Relaxed structures: WGeSi

Films of WGeSi with (001) faces were cut to different thicknesses. Each has the bulk's composition, and bare surfaces. Indices refer to the conventional cell of the ordered crystal (C2/m). On the tetragonal axes of the simpler crystal in which Si and Ge aren't told apart, (001) is of the type {101}. The in-plane lattice was held at the bulk's, and all atoms relaxed.

The (001) surface of WGeSi (C2/m), 6.0 Å film, relaxed in PBEsol (GPAW):
6
Lattice="4.6149 0.0002 0 -1.1488 3.0467 0 0 0 17.976" pbc="T T F"
Ge 3.975 1.499 6.546
W 1.667 2.368 7.595
Si 0.571 0.215 8.493
Si 2.9 1.094 9.483
W 0.655 1.987 10.381
Ge 2.962 2.857 11.43

The (001) surface of WGeSi (C2/m), 12.1 Å film, relaxed in PBEsol (GPAW):
12
Lattice="4.6149 0.0002 0 -1.1488 3.0467 0 0 0 24.0226" pbc="T T F"
Ge 3.956 1.492 6.523
W 1.674 2.371 7.615
Si 0.561 0.211 8.468
Si 2.867 1.081 9.437
W 0.58 1.959 10.478
Ge 2.904 2.835 11.465
Ge 1.728 0.652 12.557
W -0.563 1.528 13.545
Si 1.765 2.405 14.586
Si 0.605 0.228 15.555
W 2.958 1.115 16.407
Ge 0.676 1.995 17.499

The (001) surface of WGeSi (C2/m), 18.1 Å film, relaxed in PBEsol (GPAW):
18
Lattice="4.6149 0.0002 0 -1.1488 3.0467 0 0 0 30.0692" pbc="T T F"
Ge 3.952 1.49 6.523
W 1.666 2.368 7.617
Si 0.553 0.208 8.465
Si 2.86 1.078 9.436
W 0.571 1.955 10.482
Ge 2.893 2.831 11.464
Ge 1.711 0.645 12.543
W 4.032 1.52 13.574
Si 1.752 2.401 14.578
Si 0.574 0.217 15.491
W 2.909 1.097 16.496
Ge 0.616 1.972 17.526
Ge 2.9 2.833 18.606
W 1.756 0.662 19.587
Si -0.534 1.539 20.633
Si 1.774 2.409 21.605
W 0.661 0.249 22.452
Ge 2.989 1.127 23.546
